Relaxed structures: W3Se2Te4

A uniaxial stress strained W3Se2Te4 along [1-100]. Positive strain is tensile. The atoms and the rest of the lattice relaxed, so that the only stress is the imposed one.

W3Se2Te4 (P3m1), relaxed in r2SCAN+rVV10 (VASP):
{"group": "P3m1", "cell": {"a": 3.457, "c": 21.532}, "sites": [["Se", "1b", "1/3", "2/3", 0.2761], ["Se", "1b", "1/3", "2/3", 0.4263], ["Te", "1a", 0, 0, 0.5831], ["Te", "1a", 0, 0, 0.7536], ["Te", "1b", "1/3", "2/3", 0.0886], ["Te", "1b", "1/3", "2/3", 0.9181], ["W", "1a", 0, 0, 0.0034], ["W", "1a", 0, 0, 0.3512], ["W", "1b", "1/3", "2/3", 0.6684]]}

W3Se2Te4 (P3m1), relaxed in rev-vdW-DF2 (VASP):
{"group": "P3m1", "cell": {"a": 3.453, "c": 21.366}, "sites": [["Se", "1b", "1/3", "2/3", 0.2751], ["Se", "1b", "1/3", "2/3", 0.4281], ["Te", "1a", 0, 0, 0.5818], ["Te", "1a", 0, 0, 0.7555], ["Te", "1b", "1/3", "2/3", 0.0896], ["Te", "1b", "1/3", "2/3", 0.9158], ["W", "1a", 0, 0, 0.0027], ["W", "1a", 0, 0, 0.3515], ["W", "1b", "1/3", "2/3", 0.6686]]}

W3Se2Te4 (P3m1), -1.6% uniaxial strain along [1-100], relaxed in r2SCAN+rVV10 (VASP):
{"group": "Cm", "cell": {"a": 5.893, "b": 3.467, "c": 21.588, "beta": 90.37}, "sites": [["Se", "2a", 0.3371, 0, 0.5737], ["Se", "2a", 0.3408, 0, 0.7242], ["Te", "2a", 0.0011, 0, 0.4171], ["Te", "2a", 0.327, 0, 0.911], ["Te", "2a", 0.3311, 0, 0.0819], ["Te", "2a", 0.4971, 0.5, 0.2462], ["W", "2a", 0.0045, 0, 0.649], ["W", "2a", 0.3339, 0, 0.3317], ["W", "2a", 0.4942, 0.5, 0.9964]]}

W3Se2Te4 (P3m1), -0.8% uniaxial strain along [1-100], relaxed in r2SCAN+rVV10 (VASP):
{"group": "Cm", "cell": {"a": 5.941, "b": 3.462, "c": 21.561, "beta": 90.09}, "sites": [["Se", "2a", 0.3323, 0, 0.276], ["Se", "2a", 0.3332, 0, 0.4263], ["Te", "2a", 0.3344, 0, 0.9181], ["Te", "2a", 0.3354, 0, 0.0888], ["Te", "2a", 0.4988, 0.5, 0.583], ["Te", "2a", 0.4997, 0.5, 0.7537], ["W", "2a", 0.0008, 0, 0.0035], ["W", "2a", 0.3333, 0, 0.6683], ["W", "2a", 0.4989, 0.5, 0.3511]]}

W3Se2Te4 (P3m1), -0.8% uniaxial strain along [1-100], relaxed in rev-vdW-DF2 (VASP):
{"group": "Cm", "cell": {"a": 5.932, "b": 3.457, "c": 21.396, "beta": 90.05}, "sites": [["Se", "2a", 0.3331, 0, 0.275], ["Se", "2a", 0.3335, 0, 0.4281], ["Te", "2a", 0.3341, 0, 0.9158], ["Te", "2a", 0.3347, 0, 0.0897], ["Te", "2a", 0.4989, 0.5, 0.5817], ["Te", "2a", 0.4994, 0.5, 0.7556], ["W", "2a", 0.0002, 0, 0.0028], ["W", "2a", 0.3333, 0, 0.6686], ["W", "2a", 0.4994, 0.5, 0.3515]]}

W3Se2Te4 (P3m1), +0.8% uniaxial strain along [1-100], relaxed in r2SCAN+rVV10 (VASP):
{"group": "Cm", "cell": {"a": 6.036, "b": 3.453, "c": 21.499, "beta": 90.21}, "sites": [["Se", "2a", 0.1634, 0.5, 0.2762], ["Se", "2a", 0.1654, 0.5, 0.4263], ["Te", "2a", 0.1692, 0.5, 0.9181], ["Te", "2a", 0.1715, 0.5, 0.0885], ["Te", "2a", 0.4977, 0.5, 0.5832], ["Te", "2a", 0.4999, 0.5, 0.7535], ["W", "2a", 0.0029, 0, 0.0033], ["W", "2a", 0.1662, 0.5, 0.6684], ["W", "2a", 0.4972, 0.5, 0.3512]]}

W3Se2Te4 (P3m1), +0.8% uniaxial strain along [1-100], relaxed in rev-vdW-DF2 (VASP):
{"group": "Cm", "cell": {"a": 6.028, "b": 3.448, "c": 21.335, "beta": 90.05}, "sites": [["Se", "2a", 0.1667, 0.5, 0.2752], ["Se", "2a", 0.1671, 0.5, 0.4281], ["Te", "2a", 0.1677, 0.5, 0.9158], ["Te", "2a", 0.1683, 0.5, 0.0894], ["Te", "2a", 0.4983, 0.5, 0.5819], ["Te", "2a", 0.4989, 0.5, 0.7555], ["W", "2a", 0.0006, 0, 0.0027], ["W", "2a", 0.1661, 0.5, 0.6686], ["W", "2a", 0.4997, 0.5, 0.3516]]}

W3Se2Te4 (P3m1), +1.6% uniaxial strain along [1-100], relaxed in r2SCAN+rVV10 (VASP):
{"group": "Cm", "cell": {"a": 6.084, "b": 3.448, "c": 21.47, "beta": 90.16}, "sites": [["Se", "2a", 0.1649, 0.5, 0.2764], ["Se", "2a", 0.1664, 0.5, 0.4263], ["Te", "2a", 0.1691, 0.5, 0.9181], ["Te", "2a", 0.1709, 0.5, 0.0883], ["Te", "2a", 0.4972, 0.5, 0.5833], ["Te", "2a", 0.4988, 0.5, 0.7535], ["W", "2a", 0.002, 0, 0.0032], ["W", "2a", 0.166, 0.5, 0.6684], ["W", "2a", 0.4981, 0.5, 0.3513]]}

W3Se2Te4 (P3m1), +1.6% uniaxial strain along [1-100], relaxed in rev-vdW-DF2 (VASP):
{"group": "Cm", "cell": {"a": 6.076, "b": 3.444, "c": 21.304, "beta": 90.03}, "sites": [["Se", "2a", 0.1676, 0.5, 0.2753], ["Se", "2a", 0.1679, 0.5, 0.4281], ["Te", "2a", 0.1681, 0.5, 0.9159], ["Te", "2a", 0.1684, 0.5, 0.0892], ["Te", "2a", 0.4975, 0.5, 0.582], ["Te", "2a", 0.4978, 0.5, 0.7554], ["W", "2a", 0.0001, 0, 0.0026], ["W", "2a", 0.0001, 0, 0.3516], ["W", "2a", 0.1658, 0.5, 0.6687]]}

W3Se2Te4 (P3m1), +1.6% uniaxial strain along [1-100], other dimensions held, relaxed in r2SCAN+rVV10 (VASP):
{"group": "Cm", "cell": {"a": 6.084, "b": 3.457, "c": 21.531, "beta": 90.0}, "sites": [["Se", "2a", 0.1681, 0.5, 0.5738], ["Se", "2a", 0.1682, 0.5, 0.7232], ["Te", "2a", 0.1667, 0.5, 0.9122], ["Te", "2a", 0.1668, 0.5, 0.0817], ["Te", "2a", 0.4987, 0.5, 0.2468], ["Te", "2a", 0.4987, 0.5, 0.4163], ["W", "2a", 0.0007, 0, 0.6486], ["W", "2a", 0.1666, 0.5, 0.3316], ["W", "2a", 0.4989, 0.5, 0.9969]]}

W3Se2Te4 (P3m1), +1.6% uniaxial strain along [1-100], other dimensions held, relaxed in rev-vdW-DF2 (VASP):
{"group": "Cm", "cell": {"a": 6.076, "b": 3.453, "c": 21.366, "beta": 90.0}, "sites": [["Se", "2a", 0.1673, 0.5, 0.7243], ["Se", "2a", 0.1673, 0.5, 0.5721], ["Te", "2a", 0.1682, 0.5, 0.084], ["Te", "2a", 0.1682, 0.5, 0.9112], ["Te", "2a", 0.4981, 0.5, 0.4177], ["Te", "2a", 0.4982, 0.5, 0.2449], ["W", "2a", 0.0002, 0, 0.9975], ["W", "2a", 0.1661, 0.5, 0.3313], ["W", "2a", 0.4997, 0.5, 0.6482]]}
